Crystal record: Mn2CoB2O6 (Pnnm)

The starting structure is that of Mn3B2O6 (Pnnm), with the Mn on one of its sites replaced by Co.

Method
VASP relaxed the atoms and the lattice in PBE+U, with PBE PAW potentials (B, O, Mn_pv, Co), a 520 eV cutoff, Gaussian smearing of 0.05 eV, U = 3.9 eV on Mn d, U = 3.32 eV on Co d and 5×4×3 k-points along the computed cell's own vectors. r2SCAN was run once at that geometry, with no U, from the same starting spins. The spins are collinear and spin–orbit coupling is left out, so no moment has an orbital part. An atom's moment is the part within a sphere round it, so the atoms' moments needn't add up to the cell's. In a test, such moments on V to Ni lay typically 0.2 to 0.4 μB from measured ordered moments. In a test, a search of spin orders like the one below ended with antiparallel spins for three in four known antiferromagnets, and with parallel ones for seven in eight ferromagnets.

Computing times, on virtual CPUs of a shared server
Method | k-points | Work | Runs | Total CPU time
PBE+U (VASP) | 5×4×3 | 1 cell of 22 atoms, relaxed | 6 | 2.8 h
r2SCAN (VASP) | 5×4×3 | 1 cell of 22 atoms, fixed geometry | 1 | 54 min
A total includes any relaxation, mostly from another method's geometry, and further runs for band edges, spin states, other properties or references, whose cells and meshes can differ.

The PBE+U formation energy is against the pure elements, each relaxed by the same method but with no U on Mn or Co. It includes the fitted corrections of Wang et al. (2021) that the Materials Project uses: −0.687 eV for each O, −1.668 eV for each Mn and −1.638 eV for each Co. In a test on known compounds, such values lay typically 0.05 eV per atom from measured enthalpies, and over 0.18 in one case of ten. It doesn't show whether the crystal is stable against other compounds.

Results
Property | Method and value
Net spin moment of the 22-atom cell | PBE+U gives 0.00 μB, r2SCAN gives 0.00 μB
Formation energy | PBE+U gives −2.311 eV/atom
Volume | PBE+U gives 10.52 Å³ per atom

In PBE+U the state given has antiparallel spins that cancel, and a gap at the computed k-points. Its spins started with sizes of 5 μB on Mn and 4 μB on Co. The crystal was first relaxed from a start with parallel spins, and two other patterns of signs were then tried at that geometry. The lower lay 17 meV per atom of Co or Mn below the first state, so it was relaxed in its turn and is the one given. The first had parallel spins, with a net moment of 26.00 μB for this cell. An order that wasn't tried may lie lower. The relaxation kept the symmetry of the atoms and their starting spins. Any distortions of under 0.02 Å were then averaged out.

Structure
The crystal is orthorhombic (Pnnm). Its 22-atom cell in JSON:
{"lattice_angstrom": [[4.6267, 0.0, 0.0], [0.0, 5.6379, 0.0], [0.0, 0.0, 8.8753]], "species": ["B", "B", "B", "B", "O", "O", "O", "O", "O", "O", "O", "O", "O", "O", "O", "O", "Mn", "Mn", "Mn", "Mn", "Co", "Co"], "fractional": [[0.0434, 0.7517, 0.0], [0.4566, 0.2517, 0.5], [0.9566, 0.2483, 0.0], [0.5434, 0.7483, 0.5], [0.2534, 0.8083, 0.5], [0.7534, 0.6917, 0.0], [0.2466, 0.3083, 0.0], [0.7466, 0.1917, 0.5], [0.3018, 0.2953, 0.6328], [0.8018, 0.2047, 0.8672], [0.3018, 0.2953, 0.3672], [0.6982, 0.7047, 0.3672], [0.8018, 0.2047, 0.1328], [0.1982, 0.7953, 0.1328], [0.6982, 0.7047, 0.6328], [0.1982, 0.7953, 0.8672], [0.5, 0.5, 0.1881], [0.0, 0.0, 0.6881], [0.0, 0.0, 0.3119], [0.5, 0.5, 0.8119], [0.0, 0.5, 0.5], [0.5, 0.0, 0.0]]}

Spin moments in μB, in the same order of atoms:
PBE+U: 0.00 0.00 0.00 0.00 −0.06 0.06 0.06 −0.06 −0.04 0.04 −0.04 −0.04 0.04 0.04 −0.04 0.04 4.64 −4.64 −4.64 4.64 −2.70 2.70
r2SCAN: 0.00 0.00 0.00 0.00 −0.09 0.09 0.09 −0.09 −0.04 0.04 −0.04 −0.04 0.04 0.04 −0.04 0.04 4.57 −4.57 −4.57 4.57 −2.67 2.67